Relaxed structures from a DFT study of interstitial Zn in C (Fd-3m); neutral

They can include metastable forms, forms that only their symmetry keeps from distorting, and reference structures, such as a clean host or a free molecule. Many lattices were held, and may come from another functional.

A supercell with the defect (64 C and 1 Zn atoms), relaxed in r2SCAN:
65
Lattice="0 0 7.1222 0 -7.1222 0 7.1222 0 0" pbc="T T T"
C 0.449 -3.129 0.45
C 3.973 -3.13 0.446
C 2.21 -1.315 0.432
C 3.984 -6.661 0.476
C 2.274 -4.846 0.459
C 5.767 -4.841 0.499
C 5.704 -1.506 0.463
C 0.63 -6.428 0.63
C 1.348 -3.986 1.348
C 3.102 -2.214 1.326
C 4.899 -0.454 1.318
C 3.116 -5.784 1.367
C 6.688 -5.676 1.428
C 4.891 -3.979 1.365
C 6.661 -2.267 1.351
C 1.367 -0.403 1.367
C 2.245 -6.669 2.245
C 5.802 -6.672 2.224
C 4.014 -4.897 2.242
C 2.227 -3.099 2.227
C 5.783 -3.123 2.234
C 0.431 -1.315 2.21
C 4 -1.336 2.213
C 0.458 -4.846 2.274
C 1.366 -5.784 3.116
C 4.904 -5.799 3.119
C 3.12 -4.008 3.121
C 6.676 -3.981 3.109
C 4.893 -2.252 3.086
C 1.326 -2.214 3.102
C 3.099 -0.441 3.099
C 6.672 -0.442 3.11
C 0.475 -6.661 3.984
C 3.977 -6.714 3.978
C 2.242 -4.897 4.014
C 5.816 -4.88 3.986
C 0.445 -3.13 3.973
C 4.002 -3.13 4.003
C 5.76 -1.385 3.957
C 2.213 -1.336 4
C 6.841 -5.646 4.773
C 6.669 -2.302 4.826
C 4.75 -0.616 4.75
C 3.119 -5.799 4.904
C 1.364 -3.979 4.891
C 4.894 -4.028 4.894
C 3.085 -2.252 4.893
C 1.318 -0.454 4.9
Zn 5.713 -6.663 5.713
C 0.462 -1.506 5.704
C 2.224 -6.672 5.802
C 3.985 -4.88 5.817
C 0.498 -4.841 5.767
C 5.769 -3.155 5.77
C 2.234 -3.123 5.783
C 3.956 -1.385 5.76
C 6.59 -0.985 6.591
C 1.427 -5.676 6.689
C 3.109 -3.981 6.677
C 6.676 -4.006 6.676
C 1.351 -2.267 6.662
C 4.826 -2.302 6.67
C 3.109 -0.442 6.672
C 4.772 -5.646 6.841
C 6.907 -6.934 6.907

A supercell with the defect (216 C and 1 Zn atoms), relaxed in r2SCAN:
217
Lattice="0 0 10.6834 0 -10.6834 0 10.6834 0 0" pbc="T T T"
C 2.234 -4.894 0.448
C 5.774 -4.9 0.446
C 9.343 -4.904 0.448
C 7.523 -3.166 0.441
C 0.448 -3.148 0.447
C 4.001 -3.111 0.444
C 2.217 -1.319 0.435
C 5.782 -1.336 0.444
C 4.012 -10.231 0.451
C 7.54 -10.222 0.477
C 5.782 -8.452 0.454
C 2.295 -8.385 0.46
C 9.334 -8.383 0.508
C 0.455 -6.658 0.454
C 4.025 -6.657 0.451
C 7.559 -6.66 0.457
C 9.262 -1.521 0.464
C 0.637 -9.978 0.635
C 4.903 -7.557 1.344
C 3.126 -5.774 1.341
C 6.669 -5.78 1.342
C 10.24 -5.777 1.346
C 1.339 -4.013 1.339
C 4.892 -4 1.336
C 8.445 -4.024 1.34
C 3.108 -2.217 1.332
C 6.668 -2.233 1.332
C 8.461 -0.454 1.321
C 4.895 -0.442 1.339
C 3.143 -9.326 1.35
C 6.653 -9.349 1.367
C 10.254 -9.221 1.437
C 1.357 -7.527 1.356
C 8.456 -7.516 1.378
C 10.224 -2.284 1.357
C 1.379 -0.4 1.378
C 5.776 -10.234 2.242
C 9.366 -10.225 2.228
C 4.021 -8.446 2.239
C 7.564 -8.447 2.241
C 2.239 -6.654 2.239
C 5.789 -6.673 2.232
C 0.449 -4.894 2.233
C 4.008 -4.887 2.229
C 7.561 -4.899 2.233
C 2.223 -3.109 2.222
C 5.781 -3.114 2.226
C 9.345 -3.144 2.245
C 0.436 -1.319 2.216
C 4.004 -1.33 2.226
C 7.568 -1.339 2.223
C 2.263 -10.222 2.262
C 0.461 -8.386 2.293
C 9.347 -6.647 2.255
C 1.35 -9.326 3.143
C 4.899 -9.344 3.13
C 8.458 -9.343 3.12
C 3.125 -7.557 3.125
C 6.677 -7.563 3.127
C 1.342 -5.774 3.126
C 4.898 -5.781 3.119
C 8.456 -5.776 3.13
C 3.116 -3.998 3.116
C 6.672 -4.005 3.115
C 10.236 -4.015 3.126
C 1.333 -2.217 3.107
C 4.892 -2.224 3.113
C 8.456 -2.231 3.116
C 3.131 -0.435 3.131
C 6.675 -0.446 3.116
C 10.241 -0.437 3.116
C 10.244 -7.527 3.155
C 0.451 -10.231 4.011
C 4.014 -10.234 4.013
C 7.568 -10.239 4.005
C 5.791 -8.455 4.014
C 9.352 -8.45 4.015
C 2.24 -8.446 4.02
C 0.451 -6.656 4.024
C 4.012 -6.671 4.012
C 7.567 -6.676 4.013
C 2.229 -4.887 4.008
C 5.786 -4.896 4.007
C 9.347 -4.897 4.01
C 0.445 -3.111 4
C 4.004 -3.112 4.004
C 7.562 -3.12 4.001
C 2.226 -1.33 4.003
C 5.783 -1.337 4.001
C 9.347 -1.335 4.001
C 3.13 -9.344 4.899
C 6.678 -9.349 4.898
C 10.242 -9.345 4.899
C 1.345 -7.557 4.902
C 4.902 -7.565 4.902
C 8.459 -7.567 4.901
C 3.12 -5.781 4.898
C 6.676 -5.789 4.898
C 10.24 -5.778 4.895
C 1.337 -4 4.891
C 4.894 -4.006 4.894
C 8.454 -4.016 4.885
C 3.113 -2.223 4.892
C 6.669 -2.231 4.886
C 10.237 -2.228 4.887
C 1.34 -0.442 4.894
C 4.891 -0.444 4.891
C 8.455 -0.448 4.891
C 2.243 -10.234 5.775
C 5.773 -10.243 5.772
C 9.349 -10.242 5.784
C 0.455 -8.451 5.781
C 4.015 -8.455 5.79
C 7.572 -8.463 5.792
C 2.233 -6.673 5.788
C 5.791 -6.68 5.79
C 9.352 -6.667 5.775
C 0.447 -4.9 5.773
C 4.008 -4.896 5.785
C 7.564 -4.904 5.782
C 2.227 -3.114 5.78
C 5.781 -3.12 5.781
C 9.342 -3.14 5.759
C 0.445 -1.336 5.781
C 4.002 -1.337 5.782
C 7.556 -1.348 5.766
C 10.237 -4.033 6.648
C 8.449 -2.269 6.63
C 6.643 -0.451 6.643
C 8.464 -9.358 6.677
C 1.367 -9.349 6.652
C 4.898 -9.349 6.678
C 3.127 -7.563 6.676
C 6.682 -7.574 6.681
C 10.243 -7.539 6.652
C 1.343 -5.78 6.669
C 4.899 -5.789 6.676
C 8.456 -5.795 6.671
C 3.115 -4.005 6.672
C 6.669 -4.018 6.668
C 1.332 -2.233 6.667
C 4.886 -2.231 6.669
C 10.233 -0.451 6.669
C 3.117 -0.446 6.675
C 7.53 -10.278 7.529
C 0.478 -10.222 7.54
C 9.38 -8.426 7.545
C 0.442 -3.165 7.523
C 9.32 -1.401 7.509
C 4.006 -10.238 7.568
C 5.793 -8.463 7.572
C 2.242 -8.447 7.563
C 0.457 -6.66 7.558
C 4.014 -6.676 7.567
C 7.569 -6.684 7.569
C 2.234 -4.899 7.56
C 5.783 -4.904 7.563
C 9.344 -4.913 7.554
C 4.002 -3.12 7.561
C 7.552 -3.141 7.552
C 2.224 -1.338 7.567
C 5.767 -1.347 7.556
C 10.41 -9.195 8.334
C 8.306 -0.627 8.306
C 1.34 -4.024 8.445
C 8.442 -4.038 8.441
C 6.631 -2.269 8.449
C 10.228 -2.323 8.379
C 6.678 -9.358 8.464
C 3.121 -9.343 8.458
C 4.901 -7.567 8.458
C 8.466 -7.564 8.465
C 1.378 -7.516 8.455
C 3.131 -5.776 8.455
C 6.671 -5.795 8.455
C 10.241 -5.788 8.452
C 4.885 -4.016 8.454
C 3.116 -2.23 8.456
C 1.322 -0.454 8.461
C 4.891 -0.448 8.455
C 5.785 -10.242 9.348
Zn 9.274 -10.223 9.273
C 0.509 -8.383 9.333
C 2.256 -6.647 9.346
C 0.449 -4.904 9.343
C 4.01 -4.897 9.346
C 7.554 -4.913 9.343
C 9.324 -3.172 9.324
C 2.245 -3.144 9.344
C 5.759 -3.14 9.341
C 0.464 -1.519 9.262
C 7.51 -1.401 9.319
C 4.002 -1.335 9.346
C 2.229 -10.224 9.365
C 4.016 -8.45 9.351
C 7.546 -8.427 9.379
C 5.775 -6.667 9.352
C 9.351 -6.671 9.35
C 4.899 -9.345 10.242
C 3.155 -7.527 10.244
C 6.652 -7.54 10.243
C 10.247 -7.541 10.247
C 1.347 -5.777 10.24
C 4.895 -5.778 10.24
C 8.452 -5.788 10.241
C 3.126 -4.014 10.236
C 6.648 -4.033 10.237
C 10.233 -4.028 10.232
C 1.357 -2.283 10.224
C 8.379 -2.324 10.228
C 4.888 -2.228 10.236
C 10.155 -0.992 10.158
C 6.669 -0.451 10.233
C 3.116 -0.437 10.24
C 1.439 -9.22 10.254
C 8.334 -9.194 10.409
C 10.475 -10.497 10.471

A supercell with the defect (64 C and 1 Zn atoms), relaxed in HSE06 with r2SCAN's correction to the forces for the k-mesh:
65
Lattice="0 0 7.0868 0 -7.0868 0 7.0868 0 0" pbc="T T T"
C 0.451 -3.11 0.448
C 3.958 -3.113 0.445
C 2.203 -1.308 0.43
C 3.967 -6.627 0.475
C 2.268 -4.82 0.458
C 5.745 -4.814 0.498
C 5.677 -1.494 0.464
C 0.634 -6.392 0.628
C 1.344 -3.963 1.344
C 6.631 -2.251 1.346
C 3.089 -2.199 1.322
C 4.877 -0.447 1.315
C 3.102 -5.752 1.362
C 6.656 -5.645 1.422
C 4.869 -3.955 1.361
C 1.362 -0.398 1.361
C 2.237 -6.634 2.234
C 5.777 -6.637 2.214
C 3.999 -4.871 2.232
C 2.221 -3.082 2.217
C 5.759 -3.105 2.223
C 0.434 -1.307 2.199
C 3.984 -1.328 2.204
C 0.462 -4.82 2.264
C 1.363 -5.752 3.102
C 4.882 -5.767 3.107
C 3.107 -3.985 3.107
C 6.646 -3.958 3.095
C 1.322 -2.199 3.089
C 4.871 -2.238 3.072
C 3.085 -0.436 3.085
C 6.642 -0.437 3.098
C 5.737 -1.378 3.936
C 3.961 -6.678 3.957
C 0.479 -6.627 3.964
C 2.235 -4.871 3.995
C 5.791 -4.853 3.966
C 0.449 -3.113 3.954
C 3.987 -3.112 3.984
C 2.207 -1.328 3.981
C 6.815 -5.611 4.75
C 4.724 -0.617 4.724
C 6.638 -2.286 4.805
C 3.107 -5.767 4.882
C 1.361 -3.955 4.869
C 4.872 -4.005 4.872
C 3.072 -2.238 4.871
C 1.315 -0.447 4.878
Zn 5.679 -6.623 5.676
C 0.502 -4.814 5.741
C 5.746 -3.136 5.742
C 0.467 -1.494 5.675
C 3.939 -1.378 5.733
C 2.217 -6.637 5.773
C 3.97 -4.853 5.788
C 2.227 -3.106 5.755
C 3.096 -3.958 6.645
C 6.646 -3.982 6.645
C 1.347 -2.251 6.631
C 4.804 -2.287 6.638
C 6.559 -0.975 6.559
C 3.098 -0.437 6.641
C 1.423 -5.644 6.656
C 4.75 -5.611 6.815
C 6.87 -6.892 6.872

A supercell with the defect (64 C and 1 Zn atoms), relaxed in PBEsol with r2SCAN's correction to the forces for the k-mesh:
65
Lattice="0 0 7.1099 0 -7.1099 0 7.1099 0 0" pbc="T T T"
C 0.454 -3.121 0.45
C 3.97 -3.123 0.447
C 2.21 -1.312 0.431
C 3.982 -6.65 0.475
C 2.276 -4.835 0.46
C 5.765 -4.83 0.499
C 5.698 -1.501 0.466
C 0.635 -6.412 0.633
C 1.349 -3.976 1.349
C 3.099 -2.206 1.326
C 4.896 -0.45 1.318
C 3.113 -5.77 1.366
C 6.679 -5.662 1.429
C 4.884 -3.968 1.365
C 6.654 -2.259 1.352
C 1.365 -0.4 1.365
C 2.244 -6.656 2.241
C 5.796 -6.659 2.22
C 4.012 -4.887 2.239
C 2.228 -3.092 2.225
C 5.778 -3.116 2.231
C 0.435 -1.312 2.206
C 3.997 -1.332 2.21
C 0.463 -4.835 2.273
C 1.366 -5.77 3.113
C 4.897 -5.785 3.116
C 3.117 -3.997 3.117
C 6.667 -3.971 3.106
C 1.326 -2.206 3.099
C 4.886 -2.245 3.082
C 3.094 -0.438 3.094
C 6.663 -0.439 3.108
C 5.756 -1.382 3.949
C 0.479 -6.65 3.979
C 3.973 -6.699 3.969
C 2.242 -4.887 4.008
C 5.808 -4.869 3.979
C 0.45 -3.123 3.967
C 4 -3.122 3.996
C 2.214 -1.332 3.994
C 4.738 -0.617 4.737
C 6.835 -5.628 4.766
C 6.66 -2.295 4.82
C 3.116 -5.786 4.897
C 1.365 -3.968 4.884
C 4.887 -4.017 4.887
C 3.082 -2.245 4.886
C 1.318 -0.45 4.895
Zn 5.697 -6.647 5.697
C 0.469 -1.501 5.693
C 2.224 -6.659 5.793
C 3.982 -4.869 5.805
C 0.503 -4.831 5.761
C 2.235 -3.116 5.774
C 5.764 -3.147 5.761
C 3.953 -1.382 5.753
C 6.578 -0.98 6.577
C 1.428 -5.663 6.679
C 3.106 -3.971 6.667
C 6.668 -3.995 6.668
C 1.352 -2.259 6.653
C 4.821 -2.294 6.66
C 3.108 -0.438 6.663
C 4.766 -5.628 6.835
C 6.893 -6.906 6.887
